Relaxed structures: BaSi2

A uniaxial stress strained BaSi2 along [1-100]. Positive strain is tensile. The atoms and the rest of the lattice relaxed, so that the only stress is the imposed one.

BaSi2 (P6/mmm), -1% uniaxial strain along [1-100], relaxed in PBEsol (VASP):
{"group": "Cmmm", "cell": {"a": 4.141, "b": 7.033, "c": 5.016}, "sites": [["Ba", "2a", 0, 0, 0], ["Si", "4j", 0, 0.3319, 0.5]]}

BaSi2 (P6/mmm), -0.5% uniaxial strain along [1-100], relaxed in PBEsol (VASP):
{"group": "Cmmm", "cell": {"a": 4.12, "b": 7.069, "c": 5.015}, "sites": [["Ba", "2a", 0, 0, 0], ["Si", "4j", 0, 0.3326, 0.5]]}

BaSi2 (P6/mmm), +0.5% uniaxial strain along [1-100], relaxed in PBEsol (VASP):
{"group": "Cmmm", "cell": {"a": 4.088, "b": 7.14, "c": 5.011}, "sites": [["Ba", "2a", 0, 0, 0], ["Si", "4j", 0, 0.3339, 0.5]]}

BaSi2 (P6/mmm), +1% uniaxial strain along [1-100], relaxed in PBEsol (VASP):
{"group": "Cmmm", "cell": {"a": 4.078, "b": 7.176, "c": 5.005}, "sites": [["Ba", "2a", 0, 0, 0], ["Si", "4j", 0, 0.3344, 0.5]]}

BaSi2 (P6/mmm), +1% uniaxial strain along [1-100], other dimensions held, relaxed in PBEsol (VASP):
{"group": "Cmmm", "cell": {"a": 4.102, "b": 7.176, "c": 5.014}, "sites": [["Ba", "2a", 0, 0, 0], ["Si", "4j", 0, 0.334, 0.5]]}
